Relaxed structures: ThBi

In ThBi, one Bi atom in 16 (next to 4 Bi and 8 Th) was replaced by Ge or Sb. All runs used one cell of 32 atoms, in which the atoms and the lattice relaxed.

ThBi (Imma), relaxed in r2SCAN:
{"group": "Imma", "cell": {"a": 6.958, "b": 10.646, "c": 6.657}, "sites": [["Bi", "4a", 0, 0, 0], ["Bi", "4c", 0.25, 0.25, 0.25], ["Th", "4b", 0, 0, 0.5], ["Th", "4d", 0.25, 0.25, 0.75]]}

ThBi (Imma), relaxed in HSE06:
{"group": "Imma", "cell": {"a": 6.949, "b": 10.595, "c": 6.624}, "sites": [["Bi", "4a", 0, 0, 0], ["Bi", "4c", 0.25, 0.25, 0.25], ["Th", "4b", 0, 0, 0.5], ["Th", "4d", 0.25, 0.25, 0.75]]}

Ge substituting for Bi (next to 4 Bi and 8 Th) in ThBi (Imma), 1 in 16, relaxed in r2SCAN:
{"group": "C2/m", "cell": {"a": 13.258, "b": 13.88, "c": 10.603, "beta": 90.42}, "sites": [["Bi", "2a", 0, 0, 0], ["Bi", "2c", 0, 0, 0.5], ["Bi", "2d", 0, 0.5, 0.5], ["Bi", "4e", 0.25, 0.25, 0], ["Bi", "4f", 0.25, 0.25, 0.5], ["Bi", "8j", 0.1217, 0.3799, 0.2467], ["Bi", "8j", 0.1239, 0.1261, 0.2487], ["Ge", "2b", 0, 0.5, 0], ["Th", "4g", 0, 0.2673, 0], ["Th", "4h", 0, 0.2528, 0.5], ["Th", "4i", 0.2391, 0.5, 0.002], ["Th", "4i", 0.2499, 0.5, 0.4967], ["Th", "8j", 0.1257, 0.1272, 0.7531], ["Th", "8j", 0.1273, 0.3762, 0.75]]}

Ge substituting for Bi (next to 4 Bi and 8 Th) in ThBi (Imma), 1 in 16, relaxed in PBEsol:
{"group": "C2/m", "cell": {"a": 13.194, "b": 13.679, "c": 10.31, "beta": 90.16}, "sites": [["Bi", "2a", 0, 0, 0], ["Bi", "2b", 0, 0.5, 0], ["Bi", "2c", 0, 0, 0.5], ["Bi", "4e", 0.25, 0.25, 0], ["Bi", "4f", 0.25, 0.25, 0.5], ["Bi", "8j", 0.1229, 0.3784, 0.7471], ["Bi", "8j", 0.1249, 0.1259, 0.7487], ["Ge", "2d", 0, 0.5, 0.5], ["Th", "4g", 0, 0.2518, 0], ["Th", "4h", 0, 0.2618, 0.5], ["Th", "4i", 0.2408, 0.5, 0.501], ["Th", "4i", 0.2498, 0.5, 0.9982], ["Th", "8j", 0.1252, 0.1261, 0.2523], ["Th", "8j", 0.1253, 0.3767, 0.2513]]}

Ge substituting for Bi (next to 4 Bi and 8 Th) in ThBi (Imma), 1 in 16, relaxed in HSE06:
{"group": "C2/m", "cell": {"a": 13.188, "b": 13.871, "c": 10.562, "beta": 90.58}, "sites": [["Bi", "2a", 0, 0, 0], ["Bi", "2b", 0, 0.5, 0], ["Bi", "2c", 0, 0, 0.5], ["Bi", "4e", 0.25, 0.25, 0], ["Bi", "4f", 0.25, 0.25, 0.5], ["Bi", "8j", 0.1214, 0.3803, 0.7467], ["Bi", "8j", 0.1234, 0.1263, 0.7491], ["Ge", "2d", 0, 0.5, 0.5], ["Th", "4g", 0, 0.253, 0], ["Th", "4h", 0, 0.2679, 0.5], ["Th", "4i", 0.2393, 0.5, 0.5026], ["Th", "4i", 0.25, 0.5, 0.9958], ["Th", "8j", 0.1259, 0.1276, 0.2533], ["Th", "8j", 0.1282, 0.3762, 0.2493]]}

Sb substituting for Bi (next to 4 Bi and 8 Th) in ThBi (Imma), 1 in 16, relaxed in r2SCAN:
{"group": "C2/m", "cell": {"a": 13.281, "b": 13.885, "c": 10.66, "beta": 90.64}, "sites": [["Bi", "2a", 0, 0, 0], ["Bi", "2c", 0, 0, 0.5], ["Bi", "2d", 0, 0.5, 0.5], ["Bi", "4e", 0.25, 0.25, 0], ["Bi", "4f", 0.25, 0.25, 0.5], ["Bi", "8j", 0.1264, 0.375, 0.7452], ["Bi", "8j", 0.1269, 0.1258, 0.7534], ["Sb", "2b", 0, 0.5, 0], ["Th", "4g", 0, 0.2568, 0], ["Th", "4h", 0, 0.2505, 0.5], ["Th", "4i", 0.2444, 0.5, 0.9948], ["Th", "4i", 0.2491, 0, 0.502], ["Th", "8j", 0.1231, 0.3769, 0.2479], ["Th", "8j", 0.1231, 0.1249, 0.2493]]}

Sb substituting for Bi (next to 4 Bi and 8 Th) in ThBi (Imma), 1 in 16, relaxed in PBEsol:
{"group": "C2/m", "cell": {"a": 13.208, "b": 13.699, "c": 10.362, "beta": 90.41}, "sites": [["Bi", "2a", 0, 0, 0], ["Bi", "2b", 0, 0.5, 0], ["Bi", "2c", 0, 0, 0.5], ["Bi", "4e", 0.25, 0.25, 0], ["Bi", "4f", 0.25, 0.25, 0.5], ["Bi", "8j", 0.1256, 0.3751, 0.2479], ["Bi", "8j", 0.126, 0.1254, 0.2518], ["Sb", "2d", 0, 0.5, 0.5], ["Th", "4g", 0, 0.2503, 0], ["Th", "4h", 0, 0.2551, 0.5], ["Th", "4i", 0.2457, 0.5, 0.497], ["Th", "4i", 0.2496, 0, 0.0009], ["Th", "8j", 0.1236, 0.3765, 0.7484], ["Th", "8j", 0.124, 0.1251, 0.7494]]}

Sb substituting for Bi (next to 4 Bi and 8 Th) in ThBi (Imma), 1 in 16, relaxed in HSE06:
{"group": "C2/m", "cell": {"a": 13.215, "b": 13.863, "c": 10.616, "beta": 90.78}, "sites": [["Bi", "2a", 0, 0, 0], ["Bi", "2c", 0, 0, 0.5], ["Bi", "2d", 0, 0.5, 0.5], ["Bi", "4e", 0.25, 0.25, 0], ["Bi", "4f", 0.25, 0.25, 0.5], ["Bi", "8j", 0.1262, 0.3754, 0.7446], ["Bi", "8j", 0.1266, 0.126, 0.7539], ["Sb", "2b", 0, 0.5, 0], ["Th", "4g", 0, 0.2575, 0], ["Th", "4h", 0, 0.2506, 0.5], ["Th", "4i", 0.2439, 0.5, 0.9943], ["Th", "4i", 0.2488, 0, 0.5019], ["Th", "8j", 0.1231, 0.1252, 0.2492], ["Th", "8j", 0.1235, 0.3767, 0.2483]]}
